Monoclinic SnGe4C from first principles

SnGe4C was modelled from SnGe4Si (C2; itself made from Ge by substitution) by replacing Si by C.

How was it computed?
GPAW relaxed the cell in PBEsol, with GPAW's PBE PAW data sets, plane waves to 550 eV, Gaussian smearing of 0.1 eV. A copy was also relaxed with the machine-learned potential SevenNet-l3i5 and revPBE (VASP).

Computing times, on virtual CPUs of a shared server
Method | k-points | One run
PBEsol (GPAW) | 5×5×4 | 3.7 min on 2 CPUs
revPBE (VASP) | 5×5×4 | not given
SevenNet-l3i5 | n/a | under 1 s on 1 CPU
One run is the wall time to compute the 12-atom cell from scratch, at fixed geometry with those k-points, plus any analysis of its bands, orbitals and charges, which differs between methods.

A machine-learned potential finds that this structure, once disturbed, distorts and gains at least 34 meV per atom. The formation energy's elemental references include diamond-cubic C. A review of the runs doubts the band gap from revPBE (VASP), as the k-points may have missed a band edge, or a crossing of bands.

Where are the atoms?
The crystal is monoclinic (C2). Its primitive cell in fractional coordinates:
a, b, c = 5.769, 5.769, 6.723 Å; α, β, γ = 90.22°, 90.22°, 89.02°
C 0.103 0.0972 0.7339
C 0.9028 0.897 0.2661
Ge 0.3994 0.6006 0.5
Ge 0.6216 0.3784 0
Ge 0.1236 0.7465 0.7599
Ge 0.8608 0.2531 0.2932
Ge 0.7469 0.1392 0.7068
Ge 0.2535 0.8764 0.2401
Ge 0.8225 0.6755 0.4864
Ge 0.3245 0.1775 0.5136
Sn 0.1722 0.3308 0.9913
Sn 0.6692 0.8278 0.0087

What does the calculation predict?
Method | Formation energy (eV/atom) | Volume per atom (Å³) | Bulk modulus (GPa)
PBEsol | 0.446 | 18.64 | n/a
SevenNet-l3i5 | 0.439 | 20.50 | 32
revPBE | 0.467 | 21.94 | n/a

It has no band gap in PBEsol.

What is known of its stability?
At 0 K, SevenNet-l3i5 finds a vibration that is very soft or unstable. In PBEsol it is unstable against its elements.